Relaxed structures: PbSnZnSe3

Hydrostatic pressure was applied to PbSnZnSe3. The atoms and the lattice relaxed at each pressure.

PbSnZnSe3 (I4mm), unstable to distortion according to a learned potential, relaxed in r2SCAN+rVV10:
{"group": "I4mm", "cell": {"a": 4.214, "c": 17.302}, "sites": [["Pb", "2a", 0, 0, 0.1688], ["Se", "2a", 0, 0, 0.3356], ["Se", "2a", 0, 0, 0.6932], ["Se", "2a", 0, 0, 0.9781], ["Sn", "2a", 0, 0, 0.4897], ["Zn", "2a", 0, 0, 0.8345]]}

PbSnZnSe3 (I4mm), unstable to distortion according to a learned potential, relaxed in HSE06:
{"group": "I4mm", "cell": {"a": 4.253, "c": 17.457}, "sites": [["Pb", "2a", 0, 0, 0.1716], ["Se", "2a", 0, 0, 0.3352], ["Se", "2a", 0, 0, 0.6938], ["Se", "2a", 0, 0, 0.9771], ["Sn", "2a", 0, 0, 0.4876], ["Zn", "2a", 0, 0, 0.8347]]}

PbSnZnSe3 (I4mm), at 1 GPa, relaxed in r2SCAN:
{"group": "I4mm", "cell": {"a": 4.214, "c": 17.303}, "sites": [["Pb", "2a", 0, 0, 0.169], ["Se", "2a", 0, 0, 0.3356], ["Se", "2a", 0, 0, 0.6933], ["Se", "2a", 0, 0, 0.978], ["Sn", "2a", 0, 0, 0.4895], ["Zn", "2a", 0, 0, 0.8346]]}

PbSnZnSe3 (I4mm), at 1 GPa, relaxed in PBEsol:
{"group": "I4mm", "cell": {"a": 4.153, "c": 17.048}, "sites": [["Pb", "2a", 0, 0, 0.1668], ["Se", "2a", 0, 0, 0.3356], ["Se", "2a", 0, 0, 0.6897], ["Se", "2a", 0, 0, 0.9807], ["Sn", "2a", 0, 0, 0.4933], ["Zn", "2a", 0, 0, 0.834]]}

PbSnZnSe3 (I4mm), at 1 GPa, relaxed in r2SCAN+rVV10:
{"group": "I4mm", "cell": {"a": 4.183, "c": 17.182}, "sites": [["Pb", "2a", 0, 0, 0.1676], ["Se", "2a", 0, 0, 0.3357], ["Se", "2a", 0, 0, 0.6921], ["Se", "2a", 0, 0, 0.9791], ["Sn", "2a", 0, 0, 0.491], ["Zn", "2a", 0, 0, 0.8344]]}

PbSnZnSe3 (I4mm), at 1 GPa, relaxed in HSE06:
{"group": "I4mm", "cell": {"a": 4.219, "c": 17.287}, "sites": [["Pb", "2a", 0, 0, 0.1698], ["Se", "2a", 0, 0, 0.3354], ["Se", "2a", 0, 0, 0.6923], ["Se", "2a", 0, 0, 0.9786], ["Sn", "2a", 0, 0, 0.4894], ["Zn", "2a", 0, 0, 0.8345]]}

PbSnZnSe3 (I4mm), at 2 GPa, relaxed in r2SCAN:
{"group": "I4mm", "cell": {"a": 4.184, "c": 17.188}, "sites": [["Pb", "2a", 0, 0, 0.1679], ["Se", "2a", 0, 0, 0.3357], ["Se", "2a", 0, 0, 0.6924], ["Se", "2a", 0, 0, 0.9789], ["Sn", "2a", 0, 0, 0.4907], ["Zn", "2a", 0, 0, 0.8345]]}

PbSnZnSe3 (I4mm), at 2 GPa, relaxed in PBEsol:
{"group": "I4mm", "cell": {"a": 4.126, "c": 16.96}, "sites": [["Pb", "2a", 0, 0, 0.1661], ["Se", "2a", 0, 0, 0.3356], ["Se", "2a", 0, 0, 0.689], ["Se", "2a", 0, 0, 0.9812], ["Sn", "2a", 0, 0, 0.4942], ["Zn", "2a", 0, 0, 0.8339]]}

PbSnZnSe3 (I4mm), at 2 GPa, relaxed in r2SCAN+rVV10:
{"group": "I4mm", "cell": {"a": 4.156, "c": 17.085}, "sites": [["Pb", "2a", 0, 0, 0.1668], ["Se", "2a", 0, 0, 0.3358], ["Se", "2a", 0, 0, 0.6914], ["Se", "2a", 0, 0, 0.9797], ["Sn", "2a", 0, 0, 0.492], ["Zn", "2a", 0, 0, 0.8343]]}

PbSnZnSe3 (I4mm), at 2 GPa, relaxed in HSE06:
{"group": "I4mm", "cell": {"a": 4.19, "c": 17.163}, "sites": [["Pb", "2a", 0, 0, 0.1686], ["Se", "2a", 0, 0, 0.3356], ["Se", "2a", 0, 0, 0.6912], ["Se", "2a", 0, 0, 0.9795], ["Sn", "2a", 0, 0, 0.4907], ["Zn", "2a", 0, 0, 0.8344]]}

PbSnZnSe3 (I4mm), at 3 GPa, relaxed in r2SCAN:
{"group": "I4mm", "cell": {"a": 4.157, "c": 17.091}, "sites": [["Pb", "2a", 0, 0, 0.167], ["Se", "2a", 0, 0, 0.3358], ["Se", "2a", 0, 0, 0.6916], ["Se", "2a", 0, 0, 0.9796], ["Sn", "2a", 0, 0, 0.4917], ["Zn", "2a", 0, 0, 0.8344]]}

PbSnZnSe3 (I4mm), at 3 GPa, relaxed in PBEsol:
{"group": "I4mm", "cell": {"a": 4.102, "c": 16.88}, "sites": [["Pb", "2a", 0, 0, 0.1656], ["Se", "2a", 0, 0, 0.3357], ["Se", "2a", 0, 0, 0.6885], ["Se", "2a", 0, 0, 0.9815], ["Sn", "2a", 0, 0, 0.4949], ["Zn", "2a", 0, 0, 0.8338]]}

PbSnZnSe3 (I4mm), at 3 GPa, relaxed in r2SCAN+rVV10:
{"group": "I4mm", "cell": {"a": 4.132, "c": 16.998}, "sites": [["Pb", "2a", 0, 0, 0.1661], ["Se", "2a", 0, 0, 0.3359], ["Se", "2a", 0, 0, 0.6908], ["Se", "2a", 0, 0, 0.9802], ["Sn", "2a", 0, 0, 0.4928], ["Zn", "2a", 0, 0, 0.8342]]}

PbSnZnSe3 (I4mm), at 3 GPa, relaxed in HSE06:
{"group": "I4mm", "cell": {"a": 4.162, "c": 17.065}, "sites": [["Pb", "2a", 0, 0, 0.1677], ["Se", "2a", 0, 0, 0.3357], ["Se", "2a", 0, 0, 0.6904], ["Se", "2a", 0, 0, 0.9803], ["Sn", "2a", 0, 0, 0.4918], ["Zn", "2a", 0, 0, 0.8342]]}

PbSnZnSe3 (I4mm), at 4 GPa, relaxed in r2SCAN:
{"group": "I4mm", "cell": {"a": 4.134, "c": 17.006}, "sites": [["Pb", "2a", 0, 0, 0.1663], ["Se", "2a", 0, 0, 0.3359], ["Se", "2a", 0, 0, 0.691], ["Se", "2a", 0, 0, 0.9801], ["Sn", "2a", 0, 0, 0.4925], ["Zn", "2a", 0, 0, 0.8343]]}

PbSnZnSe3 (I4mm), at 4 GPa, relaxed in PBEsol:
{"group": "I4mm", "cell": {"a": 4.08, "c": 16.808}, "sites": [["Pb", "2a", 0, 0, 0.1651], ["Se", "2a", 0, 0, 0.3357], ["Se", "2a", 0, 0, 0.6881], ["Se", "2a", 0, 0, 0.9817], ["Sn", "2a", 0, 0, 0.4956], ["Zn", "2a", 0, 0, 0.8338]]}

PbSnZnSe3 (I4mm), at 4 GPa, relaxed in r2SCAN+rVV10:
{"group": "I4mm", "cell": {"a": 4.11, "c": 16.922}, "sites": [["Pb", "2a", 0, 0, 0.1656], ["Se", "2a", 0, 0, 0.3359], ["Se", "2a", 0, 0, 0.6903], ["Se", "2a", 0, 0, 0.9806], ["Sn", "2a", 0, 0, 0.4935], ["Zn", "2a", 0, 0, 0.8341]]}

PbSnZnSe3 (I4mm), at 4 GPa, relaxed in HSE06:
{"group": "I4mm", "cell": {"a": 4.137, "c": 16.982}, "sites": [["Pb", "2a", 0, 0, 0.1669], ["Se", "2a", 0, 0, 0.3358], ["Se", "2a", 0, 0, 0.6897], ["Se", "2a", 0, 0, 0.9808], ["Sn", "2a", 0, 0, 0.4926], ["Zn", "2a", 0, 0, 0.8341]]}
